Relaxed structures: Pt2NiCu9

Biaxial strain was applied to Pt2NiCu9 in the (001) plane. Positive strain is tensile. The atoms and the rest of the lattice relaxed, so that the only stress is the imposed one.

Pt2NiCu9 (Cmmm), +1.5% biaxial strain in the (001) plane, relaxed in r2SCAN:
{"group": "Cmmm", "cell": {"a": 5.234, "b": 15.705, "c": 3.545}, "sites": [["Cu", "2b", 0, 0.5, 0], ["Cu", "4f", 0.25, 0.25, 0.5], ["Cu", "4i", 0, 0.1638, 0], ["Cu", "8q", 0.2409, 0.0794, 0.5], ["Ni", "2a", 0, 0, 0], ["Pt", "4i", 0, 0.3352, 0]]}

Pt2NiCu9 (Cmmm), +1.5% biaxial strain in the (001) plane, relaxed in PBEsol:
{"group": "Cmmm", "cell": {"a": 5.214, "b": 15.64, "c": 3.529}, "sites": [["Cu", "2b", 0, 0.5, 0], ["Cu", "4f", 0.25, 0.25, 0.5], ["Cu", "4i", 0, 0.1639, 0], ["Cu", "8q", 0.2414, 0.0796, 0.5], ["Ni", "2a", 0, 0, 0], ["Pt", "4i", 0, 0.3351, 0]]}

Pt2NiCu9 (Cmmm), +3% biaxial strain in the (001) plane, relaxed in r2SCAN:
{"group": "Cmmm", "cell": {"a": 5.312, "b": 15.937, "c": 3.46}, "sites": [["Cu", "2b", 0, 0.5, 0], ["Cu", "4f", 0.25, 0.25, 0.5], ["Cu", "4i", 0, 0.1643, 0], ["Cu", "8q", 0.2397, 0.0791, 0.5], ["Ni", "2a", 0, 0, 0], ["Pt", "4i", 0, 0.3358, 0]]}

Pt2NiCu9 (Cmmm), +3% biaxial strain in the (001) plane, relaxed in PBEsol:
{"group": "Cmmm", "cell": {"a": 5.291, "b": 15.871, "c": 3.443}, "sites": [["Cu", "2b", 0, 0.5, 0], ["Cu", "4f", 0.25, 0.25, 0.5], ["Cu", "4i", 0, 0.1644, 0], ["Cu", "8q", 0.2401, 0.0793, 0.5], ["Ni", "2a", 0, 0, 0], ["Pt", "4i", 0, 0.3357, 0]]}

Pt2NiCu9 (Cmmm), +4.5% biaxial strain in the (001) plane, relaxed in r2SCAN:
{"group": "Cmmm", "cell": {"a": 5.389, "b": 16.169, "c": 3.371}, "sites": [["Cu", "2b", 0, 0.5, 0], ["Cu", "4f", 0.25, 0.25, 0.5], ["Cu", "4i", 0, 0.1646, 0], ["Cu", "8q", 0.2387, 0.0788, 0.5], ["Ni", "2a", 0, 0, 0], ["Pt", "4i", 0, 0.3362, 0]]}

Pt2NiCu9 (Cmmm), +4.5% biaxial strain in the (001) plane, relaxed in PBEsol:
{"group": "Cmmm", "cell": {"a": 5.369, "b": 16.103, "c": 3.356}, "sites": [["Cu", "2b", 0, 0.5, 0], ["Cu", "4f", 0.25, 0.25, 0.5], ["Cu", "4i", 0, 0.1648, 0], ["Cu", "8q", 0.239, 0.079, 0.5], ["Ni", "2a", 0, 0, 0], ["Pt", "4i", 0, 0.3361, 0]]}

Pt2NiCu9 (Cmmm), +4.5% biaxial strain in the (001) plane, other dimensions held, relaxed in r2SCAN:
{"group": "Cmmm", "cell": {"a": 5.389, "b": 16.169, "c": 3.631}, "sites": [["Cu", "2b", 0, 0.5, 0], ["Cu", "4f", 0.25, 0.25, 0.5], ["Cu", "4i", 0, 0.1642, 0], ["Cu", "8q", 0.2411, 0.0797, 0.5], ["Ni", "2a", 0, 0, 0], ["Pt", "4i", 0, 0.3355, 0]]}

Pt2NiCu9 (Cmmm), +4.5% biaxial strain in the (001) plane, other dimensions held, relaxed in PBEsol:
{"group": "Cmmm", "cell": {"a": 5.369, "b": 16.103, "c": 3.614}, "sites": [["Cu", "2b", 0, 0.5, 0], ["Cu", "4f", 0.25, 0.25, 0.5], ["Cu", "4i", 0, 0.1644, 0], ["Cu", "8q", 0.2418, 0.0799, 0.5], ["Ni", "2a", 0, 0, 0], ["Pt", "4i", 0, 0.3353, 0]]}
